ZrNb2Mo3C6 (P2/m)

ZrNb2Mo3C6 was derived from ZrTa2Mo3C6 (P2/m; itself made from TaC by substitution) by replacing Ta by Nb.

Structure relaxed by PBEsol in the program VASP. Relaxed separately: the machine-learned potential MACE-MPA-0.

Computing times, on virtual CPUs of a shared server
Method | k-points | One run
PBEsol (VASP) | 6×11×4 | 3.2 min on 8 CPUs
rSCAN (VASP) | 6×11×4 | 3.3 min on 16 CPUs
MACE-MPA-0 | n/a | under 1 s on 1 CPU
One run is the wall time to compute the 12-atom cell from scratch, at fixed geometry with those k-points, plus any analysis of its bands, orbitals and charges, which differs between methods.

A machine-learned potential finds that this structure, once disturbed, distorts and gains at least 15 meV per atom. The density of states is a broadened average over interpolated bands, and can be 20% or more from the value at the Fermi level itself. The formation energy's elemental references include diamond-cubic C.

The crystal is monoclinic (P2/m). Its primitive cell in POSCAR format:
ZrNb2Mo3C6
1.0
0 5.4182 -0.0042
3.1214 0 0
0 0.0278 -7.675
C Zr Mo Nb
6 1 3 2
Direct
0.1628 0 0.6726
0.6762 0.5 0.6709
0.8372 0 0.3274
0 0.5 0
0.3238 0.5 0.3291
0.5 0 0
0.5 0 0.5
0.3482 0.5 0.8383
0.6518 0.5 0.1617
0 0.5 0.5
0.8366 0 0.8354
0.1634 0 0.1646

Formation energy (eV/atom): PBEsol gives −0.330, MACE-MPA-0 gives −0.255
Volume per atom (Å³): PBEsol gives 10.82, MACE-MPA-0 gives 11.18
Density of states within 0.4 eV of E_F (states/eV per atom): PBEsol gives 0.43

It has no band gap in PBEsol.

At 0 K, MACE-MPA-0 finds it unstable, with imaginary vibration at the zone centre (down to 82i cm⁻¹).